InGaB2P3Sb (Cm)

This crystal was derived from In2B2As3Sb (Cm; itself made from InAs by substitution) by replacing 50% of the In by Ga in an ordered pattern, then replacing As by P.

The geometry is from r2SCAN (our DFT code, 500 eV cutoff) under symmetry constraints. Values from PBEsol (our DFT code), the machine-learned potential MACE-MPA-0 and the hybrid HSEsol (our DFT code) follow a separate relaxation.

Computing times, on virtual CPUs of a shared AMD EPYC server
Method | k-points | One run
r2SCAN (our DFT code) | 10×10×6 | 2.7 min on 1 CPU
PBEsol (our DFT code) | 10×10×6 | 92 s on 1 CPU
r2SCAN+SOC (our DFT code) | 10×10×6 | 4 min on 2 CPUs
r2SCAN-L (VASP) | 10×10×6 | not given
HSEsol (our DFT code) | 10×10×6 | 93 s on 8 CPUs
HSE06 (our DFT code) | 10×10×6 | 1.6 min on 8 CPUs
MACE-MPA-0 | n/a | under 1 s on 1 CPU
One run is the wall time to compute the 8-atom cell from scratch, at fixed geometry with those k-points, plus any analysis of its bands, orbitals and charges, which differs between methods.

The formation energy's elemental references include orthorhombic P. HSEsol tends to make a metal's bands too wide and its moments too large, so a GGA is often nearer to measurement. HSEsol is HSE06's screened hybrid on PBEsol in place of PBE. The density of states is a broadened average over interpolated bands, and can be 20% or more from the value at the Fermi level itself.

The crystal is monoclinic (Cm). Its primitive cell in POSCAR format:
InGaB2P3Sb
1.0
6.2098 -1.8058 0.0232
6.2098 1.8058 0.0232
-1.1041 0 6.5259
B P Ga In Sb
2 3 1 1 1
Direct
0.4612 0.4612 0.8299
0.1753 0.1753 0.0582
0.0152 0.0152 0.9752
0.4973 0.4973 0.5521
0.7203 0.7203 0.2075
0.6815 0.6815 0.5393
0.9276 0.9276 0.3031
0.2715 0.2715 0.7848

Property | r2SCAN | PBEsol | MACE-MPA-0 | HSEsol
Formation energy (eV/atom) | −0.046 | 0.012 | 0.012 | n/a
Volume per atom (Å³) | 18.31 | 17.91 | 18.36 | 17.83
Bulk modulus (GPa) | n/a | n/a | 73 | n/a
Density of states at E_F (states/eV per atom) | 0.10 | 0.19 | n/a | 0.07
Highest phonon at Γ (cm⁻¹) | 677 | 693 | 492 | n/a

It has no band gap in r2SCAN. It has none in HSEsol or HSE06 either.

At 0 K, r2SCAN finds no imaginary vibration at the zone centre, though MACE-MPA-0 finds a vibration that is very soft or unstable.